Relaxed structures: InGaAs2

In InGaAs2, every As atom was replaced by P or Sb. Each began in the structure of InGaAs2, and the atoms and the lattice relaxed within its symmetry.

InGaP2 (P-4m2), held on the lattice of InGaAs2, relaxed in PBEsol (VASP):
{"group": "P-4m2", "cell": {"a": 4.148, "c": 5.904}, "sites": [["Ga", "1a", 0, 0, 0], ["In", "1c", 0.5, 0.5, 0.5], ["P", "2g", 0, 0.5, 0.7695]]}
